Crystal record: Au2CuAgIn8 (I4/mmm)

This crystal was modelled from AuCuIn4 (P4/mmm) by replacing 50% of the Cu by Ag in an ordered pattern.

Method
r2SCAN: meta-GGA DFT (our DFT code), gave the structure
HSE06: hybrid DFT (our DFT code), relaxed for itself
PBEsol: plane-wave DFT (our DFT code), relaxed for itself
MACE-MPA-0: machine-learned potential, relaxed for itself

Computing times, on virtual CPUs of a shared AMD EPYC server
Method | k-points | One run
r2SCAN (our DFT code) | 6×6×6 | 84 s on 1 CPU
PBEsol (our DFT code) | 6×6×6 | 59 s on 1 CPU
r2SCAN+SOC (our DFT code) | 6×6×6 | 1.7 min on 2 CPUs
HSE06 (our DFT code) | 6×6×6 | 57 s on 12 CPUs
MACE-MPA-0 | n/a | under 1 s on 1 CPU
One run is the wall time to compute the 12-atom cell from scratch, at fixed geometry with those k-points, plus any analysis of its bands, orbitals and charges, which differs between methods.

HSE06 tends to make a metal's bands too wide and its moments too large, so a GGA is often nearer to measurement. The density of states is a broadened average over interpolated bands, and can be 20% or more from the value at the Fermi level itself.

Properties
Property | r2SCAN | HSE06 | PBEsol | MACE-MPA-0
Formation energy (eV/atom) | −0.187 | −0.156 | −0.138 | −0.130
Volume per atom (Å³) | 22.97 | 23.24 | 22.58 | 24.28
Bulk modulus (GPa) | n/a | 61 | 69 | 51
Density of states within 0.4 eV of E_F (states/eV per atom) | 0.32 | 0.29 | 0.33 | n/a

It has no band gap in r2SCAN. It has none in HSE06 either. Local-orbital BLYP in the program SIESTA disagrees on the volume per atom, giving 26.89 Å³.

Stability
At 0 K, r2SCAN finds no imaginary vibration at the zone centre.

Structure
The crystal is tetragonal (I4/mmm). Its primitive cell in extended XYZ format, in Å:
12
Lattice="0 6.4942 0 0 0 -6.4942 -6.5347 -3.2471 3.2471" pbc="T T T"
Ag 0 0 0
Cu 0 3.247 -3.247
In -1.596 1.667 -4.828
In -1.596 4.828 -1.667
In -4.939 1.581 1.581
In -4.939 -1.581 -1.581
In -1.596 4.828 -4.828
In -1.596 1.667 -1.667
In -4.939 -1.581 1.581
In -4.939 1.581 -1.581
Au -3.267 0 -3.247
Au -3.267 3.247 0